Relaxed structures: PbSiCSn

In PbSiCSn at 0.5 GPa, every Pb atom was replaced by Nb, Hf or Ta. Each began in the structure of PbSiCSn, and the atoms and the lattice relaxed at 0.5 GPa within its symmetry.

PbSiCSn (Cm), at 0.5 GPa, relaxed in PBEsol:
{"group": "Cm", "cell": {"a": 26.762, "b": 3.215, "c": 5.736, "beta": 100.85}, "sites": [["C", "2a", 0.0635, 0.5, 0.7221], ["C", "2a", 0.0895, 0, 0.2987], ["C", "2a", 0.4719, 0, 0.1234], ["Pb", "2a", 0.1945, 0, 0.8751], ["Pb", "2a", 0.2524, 0.5, 0.4783], ["Pb", "2a", 0.3797, 0.5, 0.5829], ["Si", "2a", 0.0908, 0, 0.6261], ["Si", "2a", 0.1597, 0, 0.3188], ["Si", "2a", 0.4349, 0.5, 0.0517], ["Sn", "2a", 0.0524, 0.5, 0.0911], ["Sn", "2a", 0.3307, 0.5, 0.0499], ["Sn", "2a", 0.48, 0, 0.5318]]}

PbSiCSn (Cm), at 0.5 GPa, relaxed in r2SCAN:
{"group": "Cm", "cell": {"a": 27.375, "b": 3.232, "c": 5.871, "beta": 102.22}, "sites": [["C", "2a", 0.0617, 0.5, 0.709], ["C", "2a", 0.0907, 0, 0.2962], ["C", "2a", 0.4754, 0, 0.1076], ["Pb", "2a", 0.1871, 0, 0.8897], ["Pb", "2a", 0.2443, 0.5, 0.5462], ["Pb", "2a", 0.3764, 0.5, 0.5727], ["Si", "2a", 0.0889, 0, 0.6182], ["Si", "2a", 0.1597, 0, 0.3271], ["Si", "2a", 0.44, 0.5, 0.0359], ["Sn", "2a", 0.0544, 0.5, 0.0825], ["Sn", "2a", 0.3426, 0.5, 0.0509], ["Sn", "2a", 0.4789, 0, 0.514]]}

NbSiCSn (Cm), at 0.5 GPa, relaxed in PBEsol:
{"group": "Cm", "cell": {"a": 23.996, "b": 3.074, "c": 5.23, "beta": 96.81}, "sites": [["C", "2a", 0.0561, 0.5, 0.3355], ["C", "2a", 0.1152, 0, 0.8125], ["C", "2a", 0.4723, 0, 0.7812], ["Nb", "2a", 0.2002, 0, 0.6162], ["Nb", "2a", 0.2555, 0.5, 0.1414], ["Nb", "2a", 0.3661, 0.5, 0.1974], ["Si", "2a", 0.0961, 0, 0.4457], ["Si", "2a", 0.1714, 0, 0.0997], ["Si", "2a", 0.4337, 0.5, 0.8626], ["Sn", "2a", 0.0593, 0.5, 0.923], ["Sn", "2a", 0.3101, 0.5, 0.6713], ["Sn", "2a", 0.4639, 0, 0.3634]]}

NbSiCSn (Cm), at 0.5 GPa, relaxed in r2SCAN:
{"group": "Cm", "cell": {"a": 24.181, "b": 3.095, "c": 5.278, "beta": 97.11}, "sites": [["C", "2a", 0.0271, 0.5, 0.2147], ["C", "2a", 0.3868, 0.5, 0.1824], ["C", "2a", 0.4437, 0, 0.6601], ["Nb", "2a", 0.1333, 0, 0.8116], ["Nb", "2a", 0.2446, 0, 0.8645], ["Nb", "2a", 0.3001, 0.5, 0.3916], ["Si", "2a", 0.0645, 0, 0.1331], ["Si", "2a", 0.3284, 0.5, 0.9089], ["Si", "2a", 0.4046, 0.5, 0.5476], ["Sn", "2a", 0.036, 0.5, 0.6305], ["Sn", "2a", 0.1902, 0, 0.3355], ["Sn", "2a", 0.4407, 0, 0.0695]]}

HfSiCSn (Cm), at 0.5 GPa, relaxed in PBEsol:
{"group": "Cm", "cell": {"a": 25.114, "b": 3.148, "c": 5.468, "beta": 101.23}, "sites": [["C", "2a", 0.0577, 0.5, 0.7355], ["C", "2a", 0.0971, 0, 0.329], ["C", "2a", 0.4697, 0, 0.156], ["Hf", "2a", 0.2104, 0, 0.8442], ["Hf", "2a", 0.2517, 0.5, 0.4222], ["Hf", "2a", 0.3714, 0.5, 0.5831], ["Si", "2a", 0.0962, 0, 0.6748], ["Si", "2a", 0.1679, 0, 0.2955], ["Si", "2a", 0.4371, 0.5, 0.0121], ["Sn", "2a", 0.0545, 0.5, 0.1245], ["Sn", "2a", 0.3165, 0.5, 0.0144], ["Sn", "2a", 0.4699, 0, 0.5585]]}

HfSiCSn (Cm), at 0.5 GPa, relaxed in r2SCAN:
{"group": "Cm", "cell": {"a": 25.056, "b": 3.168, "c": 5.562, "beta": 100.48}, "sites": [["C", "2a", 0.0579, 0.5, 0.7276], ["C", "2a", 0.0956, 0, 0.3178], ["C", "2a", 0.4702, 0, 0.1547], ["Hf", "2a", 0.2109, 0, 0.8424], ["Hf", "2a", 0.251, 0.5, 0.4196], ["Hf", "2a", 0.371, 0.5, 0.6055], ["Si", "2a", 0.0956, 0, 0.6598], ["Si", "2a", 0.1676, 0, 0.308], ["Si", "2a", 0.4384, 0.5, 0.018], ["Sn", "2a", 0.055, 0.5, 0.1133], ["Sn", "2a", 0.3177, 0.5, 0.0312], ["Sn", "2a", 0.4692, 0, 0.5521]]}

TaSiCSn (Cm), at 0.5 GPa, relaxed in PBEsol:
{"group": "Cm", "cell": {"a": 24.239, "b": 3.08, "c": 5.394, "beta": 101.14}, "sites": [["C", "2a", 0.0587, 0.5, 0.731], ["C", "2a", 0.1004, 0, 0.3254], ["C", "2a", 0.4677, 0, 0.1544], ["Si", "2a", 0.1, 0, 0.6732], ["Si", "2a", 0.1701, 0, 0.2506], ["Si", "2a", 0.4323, 0.5, 0.0133], ["Sn", "2a", 0.054, 0.5, 0.1208], ["Sn", "2a", 0.3178, 0.5, 0.0448], ["Sn", "2a", 0.4665, 0, 0.5549], ["Ta", "2a", 0.2142, 0, 0.8361], ["Ta", "2a", 0.2518, 0.5, 0.4514], ["Ta", "2a", 0.3665, 0.5, 0.5942]]}

TaSiCSn (Cm), at 0.5 GPa, relaxed in r2SCAN:
{"group": "Cm", "cell": {"a": 24.194, "b": 3.099, "c": 5.461, "beta": 100.49}, "sites": [["C", "2a", 0.0588, 0.5, 0.7266], ["C", "2a", 0.0995, 0, 0.3184], ["C", "2a", 0.4679, 0, 0.1539], ["Si", "2a", 0.0995, 0, 0.6634], ["Si", "2a", 0.17, 0, 0.2527], ["Si", "2a", 0.4334, 0.5, 0.0162], ["Sn", "2a", 0.0545, 0.5, 0.1144], ["Sn", "2a", 0.3183, 0.5, 0.057], ["Sn", "2a", 0.4662, 0, 0.5512], ["Ta", "2a", 0.2145, 0, 0.8361], ["Ta", "2a", 0.2509, 0.5, 0.4508], ["Ta", "2a", 0.3664, 0.5, 0.6094]]}
